Relaxed structures: Ge5STe4

Films of Ge5STe4 with (010) faces were cut to different thicknesses. Each has the bulk's composition, and bare surfaces. Indices refer to the conventional cell of the ordered crystal (Cm). On the hexagonal axes of the simpler crystal in which S and Te aren't told apart, (010) is of the type {11-20}. The in-plane lattice was held at the bulk's, and all atoms relaxed.

The (010) surface of Ge5STe4 (Cm), 4.2 Å film, relaxed in PBE (GPAW):
20
Lattice="16.9702 -0.0007 0 -0.8747 7.5423 0 0 0 15.0753" pbc="T T F"
Te 11.561 2.798 6.376
Te 14.65 5.852 6.369
Te 1.667 1.379 6.462
Te 7.576 7.317 6.475
Ge 2.596 6.794 6.667
Ge 6.234 2.364 6.773
Ge 13.431 0.682 6.929
Ge 16.504 3.744 6.911
Ge 9.472 5.224 6.879
S 4.608 4.215 7.005
S 5.045 0.444 8.07
Ge 12.993 4.453 8.146
Ge 9.909 1.453 8.196
Ge 16.066 7.515 8.164
Ge 5.797 6.135 8.303
Ge 3.033 3.023 8.408
Te 8.013 3.546 8.601
Te 1.229 5.15 8.613
Te 15.087 2.081 8.706
Te 11.124 6.569 8.699

The (010) surface of Ge5STe4 (Cm), 6.2 Å film, relaxed in PBE (GPAW):
30
Lattice="16.9702 -0.0007 0 -0.8747 7.5423 0 0 0 17.1506" pbc="T T F"
Te 1.673 1.214 6.481
Te 11.534 2.711 6.547
Te 14.68 5.765 6.548
Te 7.487 7.211 6.548
Ge 9.278 5.377 6.622
Ge 13.304 0.844 6.688
Ge 6.079 2.405 6.697
Ge 16.48 3.933 6.721
S 4.624 4.101 6.81
Ge 2.755 7.125 6.784
S 5.025 0.91 8.575
Ge 9.983 1.196 8.575
Te 15.122 2.107 8.575
Ge 3.186 2.859 8.575
Te 8.013 3.594 8.575
Ge 13.11 4.287 8.575
Te 1.341 5.255 8.575
Ge 5.985 5.588 8.575
Te 11.088 6.586 8.575
Ge -0.719 7.355 8.575
S 4.624 4.101 10.341
Ge 16.48 3.933 10.43
Ge 2.755 7.125 10.367
Ge 13.304 0.844 10.463
Ge 6.079 2.405 10.453
Ge 9.278 5.377 10.529
Te 11.534 2.711 10.603
Te 14.68 5.765 10.602
Te 7.487 7.211 10.602
Te 1.673 1.214 10.669

The (010) surface of Ge5STe4 (Cm), 8.3 Å film, relaxed in PBE (GPAW):
40
Lattice="16.9702 -0.0007 0 -0.8747 7.5423 0 0 0 19.2259" pbc="T T F"
Te 11.56 2.79 6.315
Te 14.65 5.836 6.311
Te 1.725 1.333 6.384
Te 7.556 7.296 6.366
Ge 6.153 2.34 6.74
Ge 16.461 3.765 6.72
Ge 2.697 6.855 6.705
Ge 13.384 0.738 6.782
S 4.618 4.161 6.835
Ge 9.392 5.259 6.782
Ge 13.003 4.465 8.121
Ge -0.857 7.51 8.14
S 5.063 0.521 8.23
Ge 9.9 1.449 8.155
Ge 5.877 6.15 8.25
Ge 3.089 2.975 8.302
Te 1.196 5.076 8.491
Te 15.084 2.077 8.565
Te 7.983 3.562 8.562
Te 11.092 6.583 8.574
Te 1.633 1.305 10.735
Te 11.529 2.812 10.652
Te 14.647 5.848 10.661
Te 7.545 7.333 10.664
Ge 2.652 6.746 10.924
Ge 6.314 2.379 10.976
S 4.625 4.292 10.996
Ge 13.44 0.693 11.105
Ge -0.419 3.739 11.086
Ge 9.463 5.22 11.07
S 5.055 0.39 12.391
Ge 9.829 1.488 12.444
Ge 12.947 4.509 12.444
Ge 3.134 3.084 12.521
Ge 5.715 6.112 12.485
Ge 16.023 7.536 12.506
Te 1.287 5.105 12.842
Te 15.088 2.065 12.915
Te 7.993 3.525 12.86
Te 11.122 6.562 12.91
